Tetragonal Ba2GaAl7 from first principles

Ba2GaAl7 was modelled from Ba2ZnAl7 (P-4m2) by replacing Zn by Ga.

r2SCAN: meta-GGA DFT (our DFT code), gave the structure
HSE06: hybrid DFT (our DFT code), relaxed for itself
PBEsol: plane-wave DFT (our DFT code), relaxed for itself

Computing times, on virtual CPUs of a shared AMD EPYC server
Method | k-points | One run
r2SCAN (our DFT code) | 7×7×3 | 31 s on 1 CPU
PBEsol (our DFT code) | 7×7×3 | 22 s on 1 CPU
OFR2 (VASP) | 7×7×3 | not given
revTPSS (VASP) | 7×7×3 | not given
HSE03 (our DFT code) | 7×7×3 | 52 s on 4 CPUs
HSE06 (our DFT code) | 7×7×3 | 60 s on 4 CPUs
One run is the wall time to compute the 10-atom cell from scratch, at fixed geometry with those k-points, plus any analysis of its bands, orbitals and charges, which differs between methods.

The resistivity is only the part that phonons cause in a perfect, ordered crystal, by the Boltzmann equation with harmonic phonons and no thermal expansion. In tests, half of 74 compounds measured 1.1 to 2 times r2SCAN's value, or 1.2 to 2.1 times PBEsol's, in part from their defects. A quarter measured more, carbides often several times as much, and a few about a third less than was computed. The mean over directions is the inverse of the mean conductivity, and is near a polycrystal's value. HSE06 tends to make a metal's bands too wide and its moments too large, so a GGA is often nearer to measurement.

The crystal is tetragonal (P-4m2). Its primitive cell in POSCAR format:
Ba2GaAl7
1.0
4.5679 0 0
0 4.5679 0
0 0 11.2538
Al Ga Ba
7 1 2
Direct
0.5 0.5 0
0.5 0.5 0.5
0 0 0.5
0 0.5 0.6319
0.5 0 0.3681
0 0.5 0.8724
0.5 0 0.1276
0 0 0
0 0.5 0.2469
0.5 0 0.7531

Formation energy (eV/atom): r2SCAN gives −0.310, HSE06 gives −0.314, PBEsol gives −0.279
Volume per atom (Å³): r2SCAN gives 23.48, HSE06 gives 23.35, PBEsol gives 22.76
Resistivity from phonons at 300 K (mean over directions), in μΩ cm: r2SCAN gives 27.2, PBEsol gives 26.2
Bulk modulus (GPa): PBEsol gives 56

It has no band gap in r2SCAN. It has none in HSE03 or HSE06 either.

At 0 K, r2SCAN finds no imaginary vibration in a supercell of 180 atoms.